Relaxed structures: FeCoSi4

Films of FeCoSi4 with (001) faces were cut to different thicknesses. Each has the bulk's composition, and bare surfaces. Indices refer to the conventional cell of the ordered crystal (C2/m). On the cubic axes of the simpler crystal in which Fe and Co aren't told apart, (001) is of the type {311}. The in-plane lattice was held at the bulk's, and all atoms relaxed.

The (001) surface of FeCoSi4 (C2/m), 6.4 Å film, relaxed in PBEsol (VASP) (doubtful):
12
Lattice="3.7591 0 0 -1.8796 6.2466 0 0 0 18.5815" pbc="T T F"
Fe 1.88 1.9 6.706
Si 1.88 4.166 6.681
Si 0 5.828 7.245
Si 0 1.302 7.796
Co 1.88 5.3 8.649
Si 1.88 2.835 8.813
Si 0 4.553 9.768
Co 0 2.089 9.933
Si 1.88 6.087 10.785
Si 1.88 1.561 11.336
Si 0 3.223 11.9
Fe 0 5.489 11.876

The (001) surface of FeCoSi4 (C2/m), 12.9 Å film, relaxed in PBEsol (VASP) (doubtful):
24
Lattice="3.7591 0 0 -1.8796 6.2466 0 0 0 25.0203" pbc="T T F"
Si 1.88 4.071 6.575
Fe 1.88 1.785 6.774
Si 0 5.749 7.253
Si 0 1.251 7.955
Co 1.88 5.204 8.544
Si 1.88 2.895 8.744
Si 0 4.724 9.765
Co 0 2.421 9.962
Si 0 0.12 10.495
Si 1.88 1.829 11.077
Fe 0 5.896 11.836
Si 0 3.502 12.057
Si 1.88 5.029 12.963
Fe 1.88 2.634 13.184
Si 1.88 0.455 13.944
Si 0 2.164 14.525
Co 1.88 6.11 15.058
Si 1.88 3.807 15.255
Si 0 5.636 16.276
Co 0 3.327 16.477
Si 0 1.033 17.065
Si 1.88 2.781 17.767
Fe 1.88 0.499 18.246
Si 0 4.46 18.445

The (001) surface of FeCoSi4 (C2/m), 19.3 Å film, relaxed in PBEsol (VASP) (doubtful):
36
Lattice="3.7591 0 0 -1.8796 6.2466 0 0 0 31.4592" pbc="T T F"
Si 1.88 4.255 6.523
Fe 1.88 1.971 6.717
Si 0 5.931 7.196
Si 0 1.431 7.889
Co 1.88 5.387 8.491
Si 1.88 3.076 8.694
Si 0 4.886 9.71
Co 0 2.579 9.907
Si 0 0.278 10.454
Si 1.88 1.978 11.014
Fe 0 6.049 11.789
Si 0 3.655 12.006
Si 1.88 5.188 12.924
Fe 1.88 2.752 13.127
Si 1.88 0.565 13.921
Si 0 2.28 14.449
Co 1.88 6.23 15.051
Si 1.88 3.946 15.174
Si 0 5.726 16.285
Co 0 3.443 16.408
Si 0 1.146 17.01
Si 1.88 2.861 17.538
Fe 1.88 0.674 18.333
Si 0 4.485 18.535
Si 1.88 6.018 19.453
Fe 1.88 3.624 19.67
Si 1.88 1.448 20.446
Si 0 3.148 21.005
Co 0 0.847 21.552
Si 1.88 4.786 21.749
Si 1.88 0.35 22.765
Co 0 4.285 22.969
Si 0 1.995 23.571
Si 1.88 3.741 24.264
Fe 1.88 1.455 24.742
Si 0 5.418 24.936
